Triclinic Cs3La3Te2S4 from first principles

This crystal was built from CsLaTe2 (R3m) by replacing 66.7% of the Te by S in an ordered pattern.

Our DFT code relaxed the cell in r2SCAN, with our DFT code's soft PAW datasets, plane waves to 500 eV, Gaussian smearing of 0.02 eV. That geometry also served for the hybrid HSE06 (our DFT code). A copy was also relaxed with PBEsol (our DFT code).

Computing times, on virtual CPUs of a shared AMD EPYC server
Method | k-points | One run
r2SCAN (our DFT code) | 4×4×3 | 2.5 min on 1 CPU
PBEsol (our DFT code) | 4×4×3 | 2.3 min on 1 CPU
r2SCAN+D3(BJ)-ATM (our DFT code) | 4×4×3 | 1.8 min on 1 CPU
TM (VASP) | 4×4×3 | not given
RS-DDH (VASP) | 2×2×2 | not given
HSE06 (our DFT code) | 2×2×2 | 73 s on 1 CPU
One run is the wall time to compute the 12-atom cell from scratch, at fixed geometry with those k-points, plus any analysis of its bands, orbitals and charges, which differs between methods. One run of RS-DDH (VASP) leaves out the run for its permittivity.

Spin-orbit coupling is left out of the properties listed below, though the crystal holds Te. The formation energy's elemental references include the S8 molecule.

The crystal is triclinic (P1). Its primitive cell in extended XYZ format, in Å:
12
Lattice="6.7259 3.8604 0.0061 -6.7312 3.8695 -0.0357 2.2702 -1.3223 8.5472" pbc="T T T"
S 0.052 5.167 5.769
S -2.274 1.303 5.813
S 0.071 2.53 2.857
S 4.459 2.531 2.868
Te 2.262 1.214 6.176
Te -4.471 2.623 2.481
Cs 2.1 6.215 8.487
Cs -0.07 2.791 8.466
Cs 4.727 2.48 8.529
La 6.547 3.864 4.334
La -2.032 3.837 4.293
La 2.259 3.841 4.317

La has 4 S at 2.86 to 2.97 and 2 Te at 3.21 to 3.30 Å.

Property | r2SCAN | HSE06 | PBEsol
Band gap (eV) | 2.55 | 2.95 | 2.08
Formation energy (eV/atom) | −2.010 | n/a | −1.723
Volume per atom (Å³) | 36.99 | n/a | 35.31
Mean static permittivity | 13.4 | n/a | 14.3
Mean electronic permittivity | 4.72 | n/a | 5.38

In r2SCAN the gap is indirect; the valence edge is mainly Te p and S p; the conduction edge is mainly La d. PBEsol in the program GPAW has no result, as it didn't converge within the allowed steps.

At 0 K, r2SCAN finds no imaginary vibration at the zone centre. Its r2SCAN energy of mixing from CsLaTe2 and CsLaS2 in the R3m structure is +30 meV/atom.